Relaxed structures: SiC

Films of SiC with (11-20) faces were cut to different thicknesses. Each has the bulk's composition, and bare surfaces. The in-plane lattice was held at the bulk's, and all atoms relaxed.

SiC (R3m), relaxed in PBEsol:
{"group": "R3m", "cell": {"a": 3.081, "c": 31.044}, "sites": [["C", "3a", 0, 0, 0.1347], ["C", "3a", 0, 0, 0.1864], ["C", "3a", 0, 0, 0.6824], ["C", "3a", 0, 0, 0.9348], ["Si", "3a", 0, 0, 0.3697], ["Si", "3a", 0, 0, 0.4464], ["Si", "3a", 0, 0, 0.6216], ["Si", "3a", 0, 0, 0.8741]]}

The (11-20) surface of SiC (R3m), 4.6 Å film, relaxed in PBEsol:
24
Lattice="10.4997 0.0001 0 -0.9043 5.2599 0 0 0 16.0814" pbc="T T F"
C 0.32 0.884 6.43
C 8.028 2.273 6.484
Si 6.28 2.054 6.626
C 5.125 3.497 6.606
Si 9.061 0.828 6.683
C 3.749 3.425 6.654
Si 0.371 4.672 6.74
Si 2.664 4.919 6.683
C 4.202 0.788 8.041
C 5.682 0.927 8.041
Si 0.763 1.8 8.041
Si 3.083 2.31 8.041
Si 8.476 3.222 8.041
C -0.168 3.448 8.041
Si 5.77 4.579 8.041
C 7.591 4.885 8.041
Si 0.371 4.672 9.341
Si 9.061 0.828 9.398
C 3.749 3.425 9.428
Si 2.664 4.919 9.399
Si 6.28 2.054 9.455
C 5.125 3.497 9.475
C 8.028 2.273 9.597
C 0.32 0.884 9.651

The (11-20) surface of SiC (R3m), 6.2 Å film, relaxed in PBEsol:
32
Lattice="10.4997 0.0001 0 -0.9043 5.2599 0 0 0 17.6221" pbc="T T F"
Si 2.882 5.214 6.432
C 0.309 0.913 6.487
C 7.922 2.153 6.519
Si 6.125 1.809 6.562
C 5.102 3.407 6.615
C 3.755 3.534 6.634
Si 9.045 0.796 6.759
Si 0.515 4.818 6.817
Si 8.488 3.211 7.921
Si 0.785 1.913 7.963
Si 3.114 2.354 7.993
C -0.139 3.549 7.995
Si 5.763 4.549 7.986
C 7.591 4.847 8.03
C 4.149 0.761 8.144
C 5.655 0.881 8.157
C 3.697 3.391 9.478
C 5.203 3.511 9.465
C 0.313 0.919 9.628
Si 6.216 1.919 9.636
C 8.043 2.217 9.593
Si 2.662 4.984 9.629
Si 8.94 0.581 9.701
Si 0.333 4.543 9.659
Si 0.967 2.188 10.805
Si 8.592 3.426 10.863
C 5.554 0.777 11.007
C 4.207 0.904 10.988
C -0.144 3.543 11.135
Si 5.673 4.439 11.061
C 7.469 4.783 11.103
Si 3.334 2.584 11.19

The (11-20) surface of SiC (R3m), 7.7 Å film, relaxed in PBEsol:
40
Lattice="10.4997 0.0001 0 -0.9043 5.2599 0 0 0 19.1628" pbc="T T F"
Si 2.872 5.211 6.379
C 0.315 0.91 6.47
Si 6.147 1.83 6.53
C 7.937 2.174 6.521
Si 9.053 0.811 6.737
C 5.113 3.401 6.665
C 3.762 3.553 6.675
Si 0.516 4.809 6.777
Si 0.79 1.9 7.977
Si 3.126 2.361 8.019
Si 8.49 3.212 7.956
C -0.133 3.544 7.999
Si 5.742 4.549 8.032
C 7.579 4.854 8.025
C 4.139 0.754 8.101
C 5.656 0.893 8.11
Si 8.971 0.622 9.581
C 0.322 0.957 9.581
Si 6.225 1.926 9.581
C 8.063 2.277 9.581
C 3.677 3.373 9.581
C 5.21 3.541 9.581
Si 0.317 4.551 9.581
Si 2.66 4.995 9.581
C 4.139 0.754 11.062
C 5.656 0.893 11.053
Si 3.126 2.361 11.144
Si 5.742 4.549 11.131
C 7.579 4.854 11.137
Si 0.79 1.9 11.186
Si 8.49 3.212 11.207
C -0.133 3.544 11.164
Si 9.053 0.811 12.426
Si 0.516 4.809 12.386
C 5.113 3.401 12.498
C 3.762 3.553 12.487
Si 6.147 1.83 12.633
C 7.937 2.174 12.642
C 0.315 0.91 12.692
Si 2.872 5.211 12.784
